Computed properties of KLi2CuS2 (P-6m2)

The starting structure is that of LiCuS (P6_3/mmc), with half of the Cu replaced by K in one ordered arrangement.

The geometry is from PBEsol (VASP, 520 eV cutoff) under symmetry constraints. Single-point runs followed with r2SCAN (VASP). Values from the machine-learned potential PET-OMat-S follow a separate relaxation.

Computing times, on virtual CPUs of a shared server
Method | k-points | One run
PBEsol (VASP) | 10×10×7 | 1.7 min on 1 CPU
r2SCAN (VASP) | 10×10×7 | 6.6 min on 2 CPUs
PET-OMat-S | n/a | under 1 s on 1 CPU
One run is the wall time to compute the 6-atom cell from scratch, at fixed geometry with those k-points, plus any analysis of its bands, orbitals and charges, which differs between methods.

A machine-learned potential finds that this structure, once disturbed, distorts and gains at least 440 meV per atom. The density of states is a broadened average over interpolated bands, and can be 20% or more from the value at the Fermi level itself. The orbitals' densities at the program's own Fermi level add up to more than the PBEsol density of states. Two such values in three are over 10% too low, and some by half. The formation energy's elemental references include the S8 molecule.

The crystal is hexagonal (P-6m2). Its primitive cell in extended XYZ format, in Å:
6
Lattice="4.5316 0 0 -2.2658 3.9245 0 0 0 5.9515" pbc="T T T"
Li 0 0 1.402
Li 0 0 4.549
S 2.266 1.308 0
S 0 2.616 2.976
K 2.266 1.308 2.976
Cu 0 2.616 0

Method | Band gap (eV) | Formation energy (eV/atom) | Volume per atom (Å³) | Density of states at E_F (states/eV per atom)
PBEsol | 0.00 | −0.493 | 17.64 | 0.03
PET-OMat-S | n/a | −0.475 | 18.56 | n/a
r2SCAN | 0.18 | n/a | n/a | n/a

It has no band gap in PBEsol, and the states at the Fermi level are mainly Cu d and S p.

At 0 K, PET-OMat-S finds it unstable, with imaginary vibration at the zone centre (down to 161i cm⁻¹).